Relaxed structures: HfB2

A uniaxial stress strained HfB2 along [11-20]. Positive strain is tensile. The atoms and the rest of the lattice relaxed, so that the only stress is the imposed one.

HfB2 (P6/mmm), -3% uniaxial strain along [11-20], relaxed in r2SCAN (our DFT code):
{"group": "Cmmm", "cell": {"a": 3.042, "b": 5.44, "c": 3.508}, "sites": [["B", "4j", 0, 0.3332, 0.5], ["Hf", "2a", 0, 0, 0]]}

HfB2 (P6/mmm), -3% uniaxial strain along [11-20], relaxed in PBEsol (VASP):
{"group": "Cmmm", "cell": {"a": 3.032, "b": 5.423, "c": 3.478}, "sites": [["B", "4j", 0, 0.3334, 0.5], ["Hf", "2a", 0, 0, 0]]}

HfB2 (P6/mmm), -3% uniaxial strain along [11-20], relaxed in TM (VASP):
{"group": "Cmmm", "cell": {"a": 3.033, "b": 5.424, "c": 3.476}, "sites": [["B", "4j", 0, 0.3334, 0.5], ["Hf", "2a", 0, 0, 0]]}

HfB2 (P6/mmm), -3% uniaxial strain along [11-20], relaxed in TPSS (VASP):
{"group": "Cmmm", "cell": {"a": 3.04, "b": 5.436, "c": 3.493}, "sites": [["B", "4j", 0, 0.3333, 0.5], ["Hf", "2a", 0, 0, 0]]}

HfB2 (P6/mmm), -3% uniaxial strain along [11-20], relaxed in HSE06 (our DFT code):
{"group": "Cmmm", "cell": {"a": 3.042, "b": 5.44, "c": 3.502}, "sites": [["B", "4j", 0, 0.3331, 0.5], ["Hf", "2a", 0, 0, 0]]}

HfB2 (P6/mmm), -3% uniaxial strain along [11-20], relaxed in rev-vdW-DF2 (CP2K):
{"group": "Cmmm", "cell": {"a": 3.04, "b": 5.437, "c": 3.507}, "sites": [["B", "4j", 0, 0.3332, 0.5], ["Hf", "2a", 0, 0, 0]]}

HfB2 (P6/mmm), -1.5% uniaxial strain along [11-20], relaxed in r2SCAN (our DFT code):
{"group": "Cmmm", "cell": {"a": 3.089, "b": 5.436, "c": 3.494}, "sites": [["B", "4j", 0, 0.3332, 0.5], ["Hf", "2a", 0, 0, 0]]}

HfB2 (P6/mmm), -1.5% uniaxial strain along [11-20], relaxed in PBEsol (VASP):
{"group": "Cmmm", "cell": {"a": 3.079, "b": 5.419, "c": 3.463}, "sites": [["B", "4j", 0, 0.3333, 0.5], ["Hf", "2a", 0, 0, 0]]}

HfB2 (P6/mmm), -1.5% uniaxial strain along [11-20], relaxed in TM (VASP):
{"group": "Cmmm", "cell": {"a": 3.08, "b": 5.419, "c": 3.461}, "sites": [["B", "4j", 0, 0.3333, 0.5], ["Hf", "2a", 0, 0, 0]]}

HfB2 (P6/mmm), -1.5% uniaxial strain along [11-20], relaxed in TPSS (VASP):
{"group": "Cmmm", "cell": {"a": 3.087, "b": 5.432, "c": 3.479}, "sites": [["B", "4j", 0, 0.3333, 0.5], ["Hf", "2a", 0, 0, 0]]}

HfB2 (P6/mmm), -1.5% uniaxial strain along [11-20], relaxed in HSE06 (our DFT code):
{"group": "Cmmm", "cell": {"a": 3.089, "b": 5.436, "c": 3.488}, "sites": [["B", "4j", 0, 0.3332, 0.5], ["Hf", "2a", 0, 0, 0]]}

HfB2 (P6/mmm), -1.5% uniaxial strain along [11-20], relaxed in rev-vdW-DF2 (CP2K):
{"group": "Cmmm", "cell": {"a": 3.087, "b": 5.432, "c": 3.492}, "sites": [["B", "4j", 0, 0.3332, 0.5], ["Hf", "2a", 0, 0, 0]]}

HfB2 (P6/mmm), +1.5% uniaxial strain along [11-20], relaxed in r2SCAN (our DFT code):
{"group": "Cmmm", "cell": {"a": 3.183, "b": 5.428, "c": 3.467}, "sites": [["B", "4j", 0, 0.3336, 0.5], ["Hf", "2a", 0, 0, 0]]}

HfB2 (P6/mmm), +1.5% uniaxial strain along [11-20], relaxed in PBEsol (VASP):
{"group": "Cmmm", "cell": {"a": 3.173, "b": 5.411, "c": 3.435}, "sites": [["B", "4j", 0, 0.3334, 0.5], ["Hf", "2a", 0, 0, 0]]}

HfB2 (P6/mmm), +1.5% uniaxial strain along [11-20], relaxed in TM (VASP):
{"group": "Cmmm", "cell": {"a": 3.174, "b": 5.413, "c": 3.434}, "sites": [["B", "4j", 0, 0.3334, 0.5], ["Hf", "2a", 0, 0, 0]]}

HfB2 (P6/mmm), +1.5% uniaxial strain along [11-20], relaxed in TPSS (VASP):
{"group": "Cmmm", "cell": {"a": 3.181, "b": 5.425, "c": 3.451}, "sites": [["B", "4j", 0, 0.3335, 0.5], ["Hf", "2a", 0, 0, 0]]}

HfB2 (P6/mmm), +1.5% uniaxial strain along [11-20], relaxed in HSE06 (our DFT code):
{"group": "Cmmm", "cell": {"a": 3.183, "b": 5.427, "c": 3.464}, "sites": [["B", "4j", 0, 0.3336, 0.5], ["Hf", "2a", 0, 0, 0]]}

HfB2 (P6/mmm), +1.5% uniaxial strain along [11-20], relaxed in rev-vdW-DF2 (CP2K):
{"group": "Cmmm", "cell": {"a": 3.181, "b": 5.425, "c": 3.465}, "sites": [["B", "4j", 0, 0.3335, 0.5], ["Hf", "2a", 0, 0, 0]]}

HfB2 (P6/mmm), +3% uniaxial strain along [11-20], relaxed in r2SCAN (our DFT code):
{"group": "Cmmm", "cell": {"a": 3.23, "b": 5.425, "c": 3.454}, "sites": [["B", "4j", 0, 0.3339, 0.5], ["Hf", "2a", 0, 0, 0]]}

HfB2 (P6/mmm), +3% uniaxial strain along [11-20], relaxed in PBEsol (VASP):
{"group": "Cmmm", "cell": {"a": 3.22, "b": 5.409, "c": 3.422}, "sites": [["B", "4j", 0, 0.3337, 0.5], ["Hf", "2a", 0, 0, 0]]}

HfB2 (P6/mmm), +3% uniaxial strain along [11-20], relaxed in TM (VASP):
{"group": "Cmmm", "cell": {"a": 3.22, "b": 5.41, "c": 3.42}, "sites": [["B", "4j", 0, 0.3337, 0.5], ["Hf", "2a", 0, 0, 0]]}

HfB2 (P6/mmm), +3% uniaxial strain along [11-20], relaxed in TPSS (VASP):
{"group": "Cmmm", "cell": {"a": 3.228, "b": 5.423, "c": 3.437}, "sites": [["B", "4j", 0, 0.3338, 0.5], ["Hf", "2a", 0, 0, 0]]}

HfB2 (P6/mmm), +3% uniaxial strain along [11-20], relaxed in HSE06 (our DFT code):
{"group": "Cmmm", "cell": {"a": 3.23, "b": 5.424, "c": 3.452}, "sites": [["B", "4j", 0, 0.3339, 0.5], ["Hf", "2a", 0, 0, 0]]}

HfB2 (P6/mmm), +3% uniaxial strain along [11-20], relaxed in rev-vdW-DF2 (CP2K):
{"group": "Cmmm", "cell": {"a": 3.228, "b": 5.422, "c": 3.452}, "sites": [["B", "4j", 0, 0.3338, 0.5], ["Hf", "2a", 0, 0, 0]]}

HfB2 (P6/mmm), +3% uniaxial strain along [11-20], other dimensions held, relaxed in r2SCAN (our DFT code):
{"group": "Cmmm", "cell": {"a": 3.23, "b": 5.432, "c": 3.481}, "sites": [["B", "4j", 0, 0.3338, 0.5], ["Hf", "2a", 0, 0, 0]]}

HfB2 (P6/mmm), +3% uniaxial strain along [11-20], other dimensions held, relaxed in PBEsol (VASP):
{"group": "Cmmm", "cell": {"a": 3.22, "b": 5.415, "c": 3.449}, "sites": [["B", "4j", 0, 0.3336, 0.5], ["Hf", "2a", 0, 0, 0]]}

HfB2 (P6/mmm), +3% uniaxial strain along [11-20], other dimensions held, relaxed in TM (VASP):
{"group": "Cmmm", "cell": {"a": 3.22, "b": 5.416, "c": 3.447}, "sites": [["B", "4j", 0, 0.3336, 0.5], ["Hf", "2a", 0, 0, 0]]}

HfB2 (P6/mmm), +3% uniaxial strain along [11-20], other dimensions held, relaxed in TPSS (VASP):
{"group": "Cmmm", "cell": {"a": 3.228, "b": 5.428, "c": 3.464}, "sites": [["B", "4j", 0, 0.3337, 0.5], ["Hf", "2a", 0, 0, 0]]}

HfB2 (P6/mmm), +3% uniaxial strain along [11-20], other dimensions held, relaxed in HSE06 (our DFT code):
{"group": "Cmmm", "cell": {"a": 3.23, "b": 5.431, "c": 3.475}, "sites": [["B", "4j", 0, 0.3338, 0.5], ["Hf", "2a", 0, 0, 0]]}

HfB2 (P6/mmm), +3% uniaxial strain along [11-20], other dimensions held, relaxed in rev-vdW-DF2 (CP2K):
{"group": "Cmmm", "cell": {"a": 3.228, "b": 5.428, "c": 3.478}, "sites": [["B", "4j", 0, 0.3338, 0.5], ["Hf", "2a", 0, 0, 0]]}
